Relaxed structures: Ge2As2Te5

The Ge and As atoms of Ge2As2Te5 were arranged in different patterns on the sites that they share. All patterns used one cell of 18 atoms with 8 of these sites, and the atoms and the lattice relaxed.

Ge2As2Te5 (P-3m1), P-3m1 order with 29% unlike pairs, relaxed in rVV10:
{"group": "P-3m1", "cell": {"a": 4.226, "c": 16.882}, "sites": [["As", "2c", 0, 0, 0.176], ["Ge", "2d", "1/3", "2/3", 0.6071], ["Te", "1b", 0, 0, 0.5], ["Te", "2d", "1/3", "2/3", 0.2884], ["Te", "2d", "1/3", "2/3", 0.9161]]}

Ge2As2Te5 (P-3m1), P-3m1 order with 43% unlike pairs, relaxed in rVV10:
{"group": "P-3m1", "cell": {"a": 4.207, "c": 34.399}, "sites": [["As", "2c", 0, 0, 0.4132], ["As", "2d", "1/3", "2/3", 0.1989], ["Ge", "2c", 0, 0, 0.0864], ["Ge", "2d", "1/3", "2/3", 0.6939], ["Te", "2c", 0, 0, 0.2537], ["Te", "2d", "1/3", "2/3", 0.0436], ["Te", "2d", "1/3", "2/3", 0.3577], ["Te", "2d", "1/3", "2/3", 0.5413], ["Te", "2d", "1/3", "2/3", 0.8469]]}

Ge2As2Te5 (P-3m1), P-3m1 order with 0% unlike pairs, relaxed in rVV10:
{"group": "P-3m1", "cell": {"a": 4.255, "c": 32.909}, "sites": [["As", "2c", 0, 0, 0.332], ["As", "2d", "1/3", "2/3", 0.4447], ["Ge", "2c", 0, 0, 0.1652], ["Ge", "2d", "1/3", "2/3", 0.9452], ["Te", "1a", 0, 0, 0], ["Te", "1b", 0, 0, 0.5], ["Te", "2d", "1/3", "2/3", 0.107], ["Te", "2d", "1/3", "2/3", 0.2865], ["Te", "2d", "1/3", "2/3", 0.6038], ["Te", "2d", "1/3", "2/3", 0.7858]]}
